Relaxed structures: V2W5C2N5

The amount of Ti in V2W5C2N5 was varied, by putting it in place of one W atom (site 3 of 5) in cells of 42 and 14 atoms. In each cell the atoms and the lattice relaxed.

V2W5C2N5 (P3m1), relaxed in PBEsol:
{"group": "P3m1", "cell": {"a": 2.838, "c": 19.445}, "sites": [["C", "1a", 0, 0, 0.29], ["C", "1a", 0, 0, 0.5714], ["N", "1a", 0, 0, 0.1445], ["N", "1a", 0, 0, 0.4339], ["N", "1a", 0, 0, 0.7154], ["N", "1a", 0, 0, 0.8498], ["N", "1a", 0, 0, 0.9945], ["V", "1b", "1/3", "2/3", 0.5033], ["V", "1b", "1/3", "2/3", 0.7829], ["W", "1b", "1/3", "2/3", 0.0696], ["W", "1b", "1/3", "2/3", 0.2174], ["W", "1b", "1/3", "2/3", 0.3628], ["W", "1b", "1/3", "2/3", 0.6427], ["W", "1b", "1/3", "2/3", 0.9219]]}

V2W5C2N5 (P3m1), relaxed in HSE06:
{"group": "P3m1", "cell": {"a": 2.836, "c": 19.424}, "sites": [["C", "1a", 0, 0, 0.2901], ["C", "1a", 0, 0, 0.5714], ["N", "1a", 0, 0, 0.1449], ["N", "1a", 0, 0, 0.4334], ["N", "1a", 0, 0, 0.7156], ["N", "1a", 0, 0, 0.8498], ["N", "1a", 0, 0, 0.9937], ["V", "1b", "1/3", "2/3", 0.5039], ["V", "1b", "1/3", "2/3", 0.7827], ["W", "1b", "1/3", "2/3", 0.0695], ["W", "1b", "1/3", "2/3", 0.2177], ["W", "1b", "1/3", "2/3", 0.3629], ["W", "1b", "1/3", "2/3", 0.6427], ["W", "1b", "1/3", "2/3", 0.9216]]}

V2W5C2N5 (P3m1), relaxed in HISS:
{"group": "P3m1", "cell": {"a": 2.824, "c": 19.376}, "sites": [["C", "1a", 0, 0, 0.2905], ["C", "1a", 0, 0, 0.5714], ["N", "1a", 0, 0, 0.146], ["N", "1a", 0, 0, 0.4332], ["N", "1a", 0, 0, 0.7154], ["N", "1a", 0, 0, 0.8498], ["N", "1a", 0, 0, 0.9922], ["V", "1b", "1/3", "2/3", 0.5043], ["V", "1b", "1/3", "2/3", 0.7824], ["W", "1b", "1/3", "2/3", 0.0695], ["W", "1b", "1/3", "2/3", 0.2182], ["W", "1b", "1/3", "2/3", 0.3633], ["W", "1b", "1/3", "2/3", 0.6427], ["W", "1b", "1/3", "2/3", 0.921]]}

Ti substituting for W (site 3 of 5) in V2W5C2N5 (P3m1), 6.67% Ti, relaxed in r2SCAN:
{"group": "P31m", "cell": {"a": 4.936, "c": 19.503}, "sites": [["C", "3c", 0, 0.6664, 0.2883], ["C", "3c", 0, 0.6666, 0.5718], ["N", "3c", 0, 0.6655, 0.1434], ["N", "3c", 0, 0.6661, 0.4337], ["N", "3c", 0, 0.6667, 0.8508], ["N", "3c", 0, 0.6667, 0.7155], ["N", "3c", 0, 0.667, 0.9953], ["Ti", "1a", 0, 0, 0.364], ["V", "1a", 0, 0, 0.5024], ["V", "1a", 0, 0, 0.7828], ["V", "2b", "1/3", "2/3", 0.5029], ["V", "2b", "1/3", "2/3", 0.7829], ["W", "1a", 0, 0, 0.0703], ["W", "1a", 0, 0, 0.2186], ["W", "1a", 0, 0, 0.6422], ["W", "1a", 0, 0, 0.9222], ["W", "2b", "1/3", "2/3", 0.0698], ["W", "2b", "1/3", "2/3", 0.2177], ["W", "2b", "1/3", "2/3", 0.3626], ["W", "2b", "1/3", "2/3", 0.6423], ["W", "2b", "1/3", "2/3", 0.9224]]}

Ti substituting for W (site 3 of 5) in V2W5C2N5 (P3m1), 6.67% Ti, relaxed in PBEsol:
{"group": "P31m", "cell": {"a": 4.911, "c": 19.423}, "sites": [["C", "3c", 0, 0.6666, 0.2888], ["C", "3c", 0, 0.6666, 0.5714], ["N", "3c", 0, 0.6656, 0.1437], ["N", "3c", 0, 0.6663, 0.4342], ["N", "3c", 0, 0.6667, 0.7155], ["N", "3c", 0, 0.6668, 0.8501], ["N", "3c", 0, 0.6668, 0.9953], ["Ti", "1a", 0, 0, 0.364], ["V", "1a", 0, 0, 0.5022], ["V", "1a", 0, 0, 0.7828], ["V", "2b", "1/3", "2/3", 0.5027], ["V", "2b", "1/3", "2/3", 0.783], ["W", "1a", 0, 0, 0.0703], ["W", "1a", 0, 0, 0.2185], ["W", "1a", 0, 0, 0.6424], ["W", "1a", 0, 0, 0.9222], ["W", "2b", "1/3", "2/3", 0.0698], ["W", "2b", "1/3", "2/3", 0.2176], ["W", "2b", "1/3", "2/3", 0.3628], ["W", "2b", "1/3", "2/3", 0.6425], ["W", "2b", "1/3", "2/3", 0.9223]]}

Ti substituting for W (site 3 of 5) in V2W5C2N5 (P3m1), 6.67% Ti, relaxed in HSE06:
{"group": "P31m", "cell": {"a": 4.911, "c": 19.386}, "sites": [["C", "3c", 0, 0.6665, 0.5717], ["C", "3c", 0, 0.6666, 0.2884], ["N", "3c", 0, 0.6653, 0.1435], ["N", "3c", 0, 0.6665, 0.8504], ["N", "3c", 0, 0.6667, 0.7159], ["N", "3c", 0, 0.6668, 0.4339], ["N", "3c", 0, 0.6671, 0.9946], ["Ti", "1a", 0, 0, 0.3643], ["V", "1a", 0, 0, 0.5026], ["V", "1a", 0, 0, 0.7828], ["V", "2b", "1/3", "2/3", 0.5032], ["V", "2b", "1/3", "2/3", 0.783], ["W", "1a", 0, 0, 0.0702], ["W", "1a", 0, 0, 0.2186], ["W", "1a", 0, 0, 0.6424], ["W", "1a", 0, 0, 0.9219], ["W", "2b", "1/3", "2/3", 0.0695], ["W", "2b", "1/3", "2/3", 0.2176], ["W", "2b", "1/3", "2/3", 0.3629], ["W", "2b", "1/3", "2/3", 0.6425], ["W", "2b", "1/3", "2/3", 0.9223]]}

Ti substituting for W (site 3 of 5) in V2W5C2N5 (P3m1), 6.67% Ti, relaxed in HISS:
{"group": "P31m", "cell": {"a": 4.891, "c": 19.32}, "sites": [["C", "3c", 0, 0.6665, 0.5717], ["C", "3c", 0, 0.6667, 0.2884], ["N", "3c", 0, 0.6654, 0.1438], ["N", "3c", 0, 0.6664, 0.8505], ["N", "3c", 0, 0.6666, 0.4339], ["N", "3c", 0, 0.6667, 0.7158], ["N", "3c", 0, 0.6671, 0.9941], ["Ti", "1a", 0, 0, 0.3646], ["V", "1a", 0, 0, 0.5029], ["V", "1a", 0, 0, 0.7827], ["V", "2b", "1/3", "2/3", 0.5035], ["V", "2b", "1/3", "2/3", 0.7828], ["W", "1a", 0, 0, 0.07], ["W", "1a", 0, 0, 0.2189], ["W", "1a", 0, 0, 0.6423], ["W", "1a", 0, 0, 0.9217], ["W", "2b", "1/3", "2/3", 0.0694], ["W", "2b", "1/3", "2/3", 0.218], ["W", "2b", "1/3", "2/3", 0.3631], ["W", "2b", "1/3", "2/3", 0.6424], ["W", "2b", "1/3", "2/3", 0.922]]}

Ti substituting for W (site 3 of 5) in V2W5C2N5 (P3m1), 20% Ti, relaxed in r2SCAN:
14
Lattice="2.857 0 0 -1.4285 2.4742 0 0 0 19.3938" pbc="T T T"
W 0 1.649 1.362
N 0 0 2.768
W 0 1.649 4.245
C 0 0 5.571
Ti 0 1.649 7.062
N 0 0 8.427
V 0 1.649 9.706
C 0 0 11.081
W 0 1.649 12.441
N 0 0 13.875
V 0 1.649 15.18
N 0 0 16.512
W 0 1.649 17.897
N 0 0 19.325

Ti substituting for W (site 3 of 5) in V2W5C2N5 (P3m1), 20% Ti, relaxed in PBEsol:
14
Lattice="2.8409 0 0 -1.4204 2.4603 0 0 0 19.3163" pbc="T T T"
W 0 1.64 1.359
N 0 0 2.77
W 0 1.64 4.227
C 0 0 5.56
Ti 0 1.64 7.035
N 0 0 8.399
V 0 1.64 9.665
C 0 0 11.027
W 0 1.64 12.393
N 0 0 13.817
V 0 1.64 15.119
N 0 0 16.429
W 0 1.64 17.823
N 0 0 19.248

Ti substituting for W (site 3 of 5) in V2W5C2N5 (P3m1), 20% Ti, relaxed in HSE06:
14
Lattice="2.8413 0 0 -1.4206 2.4606 0 0 0 19.2838" pbc="T T T"
W 0 1.64 1.352
N 0 0 2.755
W 0 1.64 4.221
C 0 0 5.545
Ti 0 1.64 7.026
N 0 0 8.383
V 0 1.64 9.653
C 0 0 11.018
W 0 1.64 12.372
N 0 0 13.806
V 0 1.64 15.094
N 0 0 16.408
W 0 1.64 17.793
N 0 0 19.204

Ti substituting for W (site 3 of 5) in V2W5C2N5 (P3m1), 20% Ti, relaxed in HISS:
14
Lattice="2.8312 0 0 -1.4156 2.4519 0 0 0 19.2059" pbc="T T T"
W 0 1.635 1.343
N 0 0 2.745
W 0 1.635 4.209
C 0 0 5.524
Ti 0 1.635 7.002
N 0 0 8.348
V 0 1.635 9.618
C 0 0 10.977
W 0 1.635 12.321
N 0 0 13.75
V 0 1.635 15.031
N 0 0 16.343
W 0 1.635 17.716
N 0 0 19.118
